Relaxed structures: PtAu3

Films of PtAu3 with (111) faces were cut to different thicknesses. Each has the bulk's composition, and bare surfaces. The in-plane lattice was held at the bulk's, and all atoms relaxed.

The (111) surface of PtAu3 (Pm-3m), 4.7 Å film, relaxed in PBEsol (VASP):
8
Lattice="5.7094 0 0 -2.8547 4.9445 0 0 0 15.329" pbc="T T F"
Au 1.427 0.847 6.416
Au 0.02 3.285 6.416
Au 2.835 3.285 6.416
Pt 4.282 0.824 6.665
Pt -1.427 4.12 8.664
Au 0.02 1.66 8.913
Au 2.835 1.66 8.913
Au 1.427 4.098 8.913

The (111) surface of PtAu3 (Pm-3m), 4.7 Å film, relaxed in PBE (SIESTA):
8
Lattice="5.8371 0 0 -2.9185 5.0551 0 0 0 15.329" pbc="T T F"
Au 1.459 0.863 6.39
Au 0.018 3.36 6.39
Au 2.901 3.36 6.39
Pt 4.378 0.843 6.671
Pt -1.459 4.213 8.658
Au 0.018 1.695 8.939
Au 2.901 1.695 8.939
Au 1.459 4.192 8.939

The (111) surface of PtAu3 (Pm-3m), 7.0 Å film, relaxed in PBEsol (VASP):
12
Lattice="5.7094 0 0 -2.8547 4.9445 0 0 0 17.658" pbc="T T F"
Au 1.427 0.82 6.462
Au -0.004 3.298 6.462
Au 2.858 3.298 6.462
Pt 4.282 0.824 6.572
Au 0 1.648 8.829
Au 2.855 1.648 8.829
Pt -1.427 4.12 8.829
Au 1.427 4.12 8.829
Pt 1.427 2.472 11.086
Au -1.427 2.477 11.195
Au -2.851 4.942 11.195
Au -0.004 4.942 11.195

The (111) surface of PtAu3 (Pm-3m), 7.0 Å film, relaxed in PBE (SIESTA):
12
Lattice="5.8371 0 0 -2.9185 5.0551 0 0 0 17.658" pbc="T T F"
Au 1.459 0.837 6.413
Au -0.005 3.373 6.413
Au 2.923 3.373 6.413
Pt 4.378 0.843 6.542
Au 0 1.685 8.829
Au 2.919 1.685 8.829
Pt -1.459 4.213 8.829
Au 1.459 4.213 8.829
Pt 1.459 2.528 11.116
Au -1.459 2.533 11.245
Au -2.914 5.052 11.245
Au -0.005 5.052 11.245

The (111) surface of PtAu3 (Pm-3m), 9.3 Å film, relaxed in PBEsol (VASP):
16
Lattice="5.7094 0 0 -2.8547 4.9445 0 0 0 19.9869" pbc="T T F"
Au 1.427 0.818 6.462
Au -0.005 3.3 6.462
Au 2.86 3.3 6.462
Pt 4.282 0.824 6.586
Au 0.011 1.654 8.835
Au 2.844 1.654 8.835
Pt -1.427 4.12 8.836
Au 1.427 4.108 8.835
Au -1.427 2.485 11.152
Pt 1.427 2.472 11.151
Au -2.844 4.938 11.152
Au -0.011 4.938 11.152
Pt 4.282 0.824 13.4
Au 1.427 0.83 13.525
Au 0.005 3.293 13.525
Au 2.849 3.293 13.525

The (111) surface of PtAu3 (Pm-3m), 9.3 Å film, relaxed in PBE (SIESTA):
16
Lattice="5.8371 0 0 -2.9185 5.0551 0 0 0 19.9869" pbc="T T F"
Au 1.459 0.835 6.387
Au -0.007 3.374 6.387
Au 2.925 3.374 6.387
Pt 4.378 0.843 6.538
Au 0.012 1.692 8.812
Au 2.906 1.692 8.812
Pt -1.459 4.213 8.806
Au 1.459 4.198 8.812
Au -1.459 2.542 11.175
Pt 1.459 2.528 11.181
Au -2.906 5.048 11.175
Au -0.012 5.048 11.175
Pt 4.378 0.843 13.449
Au 1.459 0.85 13.6
Au 0.007 3.366 13.6
Au 2.912 3.366 13.6
